Orthorhombic Ti3MoN2 from first principles

Ti3MoN2 was built from Ti3MoN2 (Imm2; itself made from Ti2N by substitution) by rearranging the Ti and Mo atoms into a pattern of space group C2221.

Quantum ESPRESSO relaxed the cell in PBE, with GBRV 1.5 ultrasoft PBE pseudopotentials, cutoffs of 40 Ry for the orbitals and 320 Ry for the density, and Gaussian smearing of 0.1 eV. A copy was also relaxed with the machine-learned potential PET-OMat-S.

Computing times, on virtual CPUs of a shared server
Method | k-points | One run
PBE (Quantum ESPRESSO) | 6×6×5 | 1.6 min on 8 CPUs
r2SCAN (VASP) | 6×6×5 | not given
PET-OMat-S | n/a | under 1 s on 1 CPU
One run is the wall time to compute the 12-atom cell from scratch, at fixed geometry with those k-points, plus any analysis of its bands, orbitals and charges, which differs between methods.

The density of states is a broadened average over interpolated bands, and can be 20% or more from the value at the Fermi level itself.

The crystal is orthorhombic (C2221). Its primitive cell in extended XYZ format, in Å:
12
Lattice="-2.0722 2.0722 4.3174 2.0722 -2.0722 4.3174 4.2045 4.2045 0" pbc="T T T"
N 2.054 0.048 6.504
N 2.151 4.156 6.504
N 0 0 0.003
N 2.102 2.102 4.37
Ti 2.025 0.011 4.462
Ti 2.179 4.194 4.462
Ti 0 0 6.642
Ti 0.019 2.149 4.229
Ti 4.185 2.055 4.229
Ti 2.102 2.102 6.366
Mo 2.102 2.102 2.302
Mo 0 0 2.072

Method | Formation energy (eV/atom) | Volume per atom (Å³) | Density of states within 0.4 eV of E_F (states/eV per atom)
PBE | −1.082 | 12.54 | 0.67
PET-OMat-S | −1.107 | 12.53 | n/a

It has no band gap in PBE, and the states at the Fermi level are mainly Ti d and Mo d.

At 0 K, PET-OMat-S finds a vibration that is very soft or unstable. In PBE another ordering, of space group Pc, lies 10 meV/atom lower.